Relaxed structures: MnSeF

In MnSeF, every Se atom was replaced by S or Te. Each began in the structure of MnSeF, and the atoms and the lattice relaxed within its symmetry.

MnSeF (P3m1), spin-polarized, relaxed in LDA (SIESTA):
{"group": "P3m1", "cell": {"a": 3.295, "c": 5.061}, "sites": [["F", "1a", 0, 0, 0.8199], ["Mn", "1b", "1/3", "2/3", 0.0026], ["Se", "1c", "2/3", "1/3", 0.3117]]}

MnSF (P3m1), spin-polarized, not the ground state, relaxed in rVV10 (our DFT code):
{"group": "P3m1", "cell": {"a": 3.344, "c": 5.067}, "sites": [["F", "1a", 0, 0, 0.8215], ["Mn", "1b", "1/3", "2/3", 0.0223], ["S", "1c", "2/3", "1/3", 0.2904]]}

MnTeF (P3m1), spin-polarized, not the ground state, relaxed in rVV10 (our DFT code):
{"group": "P3m1", "cell": {"a": 3.544, "c": 5.627}, "sites": [["F", "1a", 0, 0, 0.8331], ["Mn", "1b", "1/3", "2/3", 0.9855], ["Te", "1c", "2/3", "1/3", 0.3156]]}

MnTeF (P3m1), spin-polarized, not the ground state, relaxed in LDA (SIESTA):
{"group": "P3m1", "cell": {"a": 3.427, "c": 5.317}, "sites": [["F", "1a", 0, 0, 0.8283], ["Mn", "1b", "1/3", "2/3", 0.9799], ["Te", "1c", "2/3", "1/3", 0.326]]}

MnTeF (P3m1), held on the lattice of MnSeF, spin-polarized, relaxed in r2SCAN+rVV10 (our DFT code):
{"group": "P3m1", "cell": {"a": 3.376, "c": 5.303}, "sites": [["F", "1a", 0, 0, 0.8201], ["Mn", "1b", "1/3", "2/3", 0.9735], ["Te", "1c", "2/3", "1/3", 0.3406]]}

MnTeF (P3m1), held on the lattice of MnSeF, spin-polarized, relaxed in rVV10 (our DFT code):
{"group": "P3m1", "cell": {"a": 3.415, "c": 5.298}, "sites": [["F", "1a", 0, 0, 0.8171], ["Mn", "1b", "1/3", "2/3", 0.983], ["Te", "1c", "2/3", "1/3", 0.3341]]}
